Relaxed structures: RuPt

Films of RuPt with (11-20) faces were cut to different thicknesses. Each has the bulk's composition, and bare surfaces. The in-plane lattice was held at the bulk's, and all atoms relaxed.

The (11-20) surface of RuPt (P-6m2), 5.5 Å film, relaxed in r2SCAN (VASP):
8
Lattice="4.3907 0 0 0 4.7795 0 0 0 17.1032" pbc="T T F"
Pt 2.195 0.872 6.54
Ru 0 2.248 6.758
Pt 2.195 3.281 7.772
Ru 0 4.752 7.842
Pt 2.195 0.891 9.331
Ru 0 2.362 9.261
Ru 0 4.637 10.345
Pt 2.195 3.262 10.563

The (11-20) surface of RuPt (P-6m2), 5.5 Å film, relaxed in PBEsol (Quantum ESPRESSO):
8
Lattice="4.3642 0 0 0 4.7439 0 0 0 17.1032" pbc="T T F"
Pt 2.182 0.856 6.555
Ru 0 2.268 6.75
Pt 2.182 3.245 7.804
Ru 0 4.7 7.843
Pt 2.182 0.873 9.3
Ru 0 2.328 9.26
Ru 0 4.64 10.354
Pt 2.182 3.228 10.548

The (11-20) surface of RuPt (P-6m2), 6.8 Å film, relaxed in r2SCAN (VASP):
10
Lattice="4.3907 0 0 0 4.7795 0 0 0 18.471" pbc="T T F"
Pt 2.195 0.866 6.542
Ru 0 2.254 6.731
Pt 2.195 3.262 7.779
Ru 0 4.717 7.839
Pt 2.195 0.817 9.235
Ru 0 2.473 9.235
Ru 0 4.717 10.632
Pt 2.195 3.262 10.692
Ru 0 2.254 11.74
Pt 2.195 0.866 11.929

The (11-20) surface of RuPt (P-6m2), 6.8 Å film, relaxed in PBEsol (Quantum ESPRESSO):
10
Lattice="4.3642 0 0 0 4.7439 0 0 0 18.471" pbc="T T F"
Pt 2.182 0.854 6.556
Ru 0 2.251 6.737
Pt 2.182 3.231 7.797
Ru 0 4.687 7.849
Pt 2.182 0.809 9.235
Ru 0 2.446 9.235
Ru 0 4.687 10.622
Pt 2.182 3.231 10.674
Ru 0 2.251 11.734
Pt 2.182 0.854 11.915

The (11-20) surface of RuPt (P-6m2), 8.2 Å film, relaxed in r2SCAN (VASP):
12
Lattice="4.3907 0 0 0 4.7795 0 0 0 19.8387" pbc="T T F"
Pt 2.195 0.897 6.526
Ru 0 2.291 6.735
Pt 2.195 3.277 7.788
Ru 0 4.716 7.812
Pt 2.195 0.773 9.24
Ru 0 2.386 9.208
Pt 2.195 3.162 10.598
Ru 0 4.776 10.631
Ru 0 2.326 12.026
Pt 2.195 0.887 12.051
Ru 0 4.68 13.104
Pt 2.195 3.286 13.313

The (11-20) surface of RuPt (P-6m2), 8.2 Å film, relaxed in PBEsol (Quantum ESPRESSO):
12
Lattice="4.3642 0 0 0 4.7439 0 0 0 19.8387" pbc="T T F"
Pt 2.182 0.879 6.552
Ru 0 2.281 6.745
Pt 2.182 3.245 7.806
Ru 0 4.683 7.841
Pt 2.182 0.775 9.247
Ru 0 2.37 9.213
Pt 2.182 3.147 10.592
Ru 0 4.742 10.626
Pt 2.182 0.873 12.033
Ru 0 2.311 11.998
Ru 0 4.653 13.094
Pt 2.182 3.251 13.287

The (11-20) surface of RuPt (P-6m2), 9.6 Å film, relaxed in r2SCAN (VASP):
14
Lattice="4.3907 0 0 0 4.7795 0 0 0 21.2065" pbc="T T F"
Pt 2.195 0.904 6.532
Ru 0 2.27 6.705
Pt 2.195 3.289 7.768
Ru 0 4.719 7.83
Pt 2.195 0.794 9.238
Ru 0 2.419 9.186
Pt 2.195 3.132 10.603
Ru 0 4.72 10.603
Pt 2.195 0.794 11.969
Ru 0 2.419 12.02
Pt 2.195 3.289 13.439
Ru 0 4.719 13.376
Ru 0 2.27 14.502
Pt 2.195 0.904 14.675

The (11-20) surface of RuPt (P-6m2), 9.6 Å film, relaxed in PBEsol (Quantum ESPRESSO):
14
Lattice="4.3642 0 0 0 4.7439 0 0 0 21.2065" pbc="T T F"
Pt 2.182 0.884 6.556
Ru 0 2.265 6.724
Pt 2.182 3.253 7.797
Ru 0 4.683 7.849
Pt 2.182 0.791 9.245
Ru 0 2.396 9.203
Pt 2.182 3.125 10.603
Ru 0 4.702 10.603
Pt 2.182 0.791 11.961
Ru 0 2.396 12.003
Pt 2.182 3.253 13.41
Ru 0 4.683 13.358
Ru 0 2.265 14.483
Pt 2.182 0.884 14.65
